Ba2PbSiSe6 (C2)

This crystal was modelled from BaSiSe3 (C2/m) by replacing 50% of the Si by Pb in an ordered pattern.

Method
The geometry is from HSE06 (our DFT code, 420 eV cutoff) under symmetry constraints. Values from r2SCAN (our DFT code) and the machine-learned potential PET-MAD-S 1.6 follow a separate relaxation.

Computing times, on virtual CPUs of a shared AMD EPYC server
Method | k-points | One run
HSE06 (our DFT code) | 4×4×5 | 2.5 min on 4 CPUs
r2SCAN (our DFT code) | 4×4×5 | 2.6 min on 1 CPU
LAK (VASP) | 4×4×5 | not given
HSEsol (our DFT code) | 3×3×4 | 2.1 min on 2 CPUs
PET-MAD-S 1.6 | n/a | under 1 s on 1 CPU
One run is the wall time to compute the 10-atom cell from scratch, at fixed geometry with those k-points, plus any analysis of its bands, orbitals and charges, which differs between methods. Semilocal runs correct the energies, forces and stresses of HSEsol (our DFT code) for a coarse k-mesh, and a single run's time leaves them out.

A machine-learned potential finds that this structure, once disturbed, distorts and gains at least 13 meV per atom. Spin-orbit coupling is left out of the properties listed below, though the crystal holds Pb.

Structure
The crystal is monoclinic (C2). Its primitive cell in POSCAR format:
Ba2PbSiSe6
1.0
6.3604 -4.9103 0.1469
6.3604 4.9103 0.1469
-0.3522 0 5.1004
Pb Si Se Ba
1 1 6 2
Direct
0.6791 0.3209 0
0.3279 0.6721 0
0.3799 0.4192 0.2384
0.5808 0.6201 0.7616
0.9485 0.3522 0.2597
0.0894 0.6702 0.7648
0.6478 0.0515 0.7403
0.3298 0.9106 0.2352
0.2167 0.1999 0.763
0.8001 0.7833 0.237

Stability
At 0 K, PBEsol in our DFT code finds a vibration that is very soft or unstable.

Properties
Property | HSE06 | r2SCAN | PET-MAD-S 1.6
Band gap (eV) | 1.15 | 0.56 | n/a
Formation energy (eV/atom) | −1.096 | −1.157 | −1.164
Volume per atom (Å³) | 31.91 | 31.69 | 31.86
Harmonic-mean electron mass (m_e) | n/a | 0.279 | n/a
Harmonic-mean hole mass (m_e) | n/a | 1.04 | n/a

In HSE06 the gap is indirect. Local-orbital AM05 in the program SIESTA disagrees on the band gap, giving 0.11 eV. PBEsol in our DFT code disagrees on the band gap, giving 0.22 eV.